Crystal record: Pb2MoO4 (I4/mmm)

Pb2MoO4 was derived from Sr2MoO4 (I4/mmm) by replacing Sr by Pb.

How was it computed?
We optimised the atoms and lattice with plane-wave r2SCAN in VASP, keeping the symmetry. For comparison we relaxed it with the machine-learned potential PET-MAD-S 1.6.

Computing times, on virtual CPUs of a shared AMD EPYC server
Method | k-points | One run
r2SCAN (VASP) | 11×11×11 | not given
r2SCAN (GPAW) | 11×11×11 | 22 min on 8 CPUs
TPSS (VASP) | 11×11×11 | not given
r2SCAN-L (VASP) | 11×11×11 | not given
PET-MAD-S 1.6 | n/a | under 1 s on 1 CPU
PBEsol+DMFT (w2dynamics) | 10×10×10 | not given
One run is the wall time to compute the 7-atom cell from scratch, at fixed geometry with those k-points, plus any analysis of its bands, orbitals and charges, which differs between methods. DMFT's k-points and times are for primitive cells, which can have fewer atoms, and one run covers its bands and all the iterations of its loop.

A machine-learned potential finds that this structure, once disturbed, distorts and gains at least 58 meV per atom. The density of states is a broadened average over interpolated bands, and can be 20% or more from the value at the Fermi level itself.

What does the calculation predict?
Property | r2SCAN | PET-MAD-S 1.6
Formation energy (eV/atom) | −1.514 | n/a
Volume per atom (Å³) | 14.43 | 14.37
Density of states at E_F (states/eV per atom) | 0.35 | n/a

It has no band gap in r2SCAN, and the states at the Fermi level are mainly Mo d. Dynamical mean-field theory (PBEsol+DMFT in w2dynamics; U = 3.7 eV and J = 0.53 eV on Mo d; a static U of 8 eV on O p) describes the paramagnet at 600 K. Such results depend on U and J, and some true Mott insulators stay metals. The paramagnet is a metal whose quasiparticles are damped, so its mass enhancement is rough. It has a mass enhancement of 1.9 and unscreened d moments of up to 0.8 μB.

What is known of its stability?
At 0 K, PET-MAD-S 1.6 finds it unstable, with imaginary vibration at the zone centre (down to 88i cm⁻¹).

Where are the atoms?
The crystal is tetragonal (I4/mmm). Its primitive cell in extended XYZ format, in Å:
7
Lattice="0 -3.8972 0 -3.8972 0 0 1.9486 -1.9486 -6.6522" pbc="T T T"
O 0 -1.949 0
O -1.949 0 0
O -1.949 -1.949 -4.511
O 0 -3.897 -2.141
Pb -1.949 -1.949 -2.092
Pb 0 -3.897 -4.561
Mo 0 0 0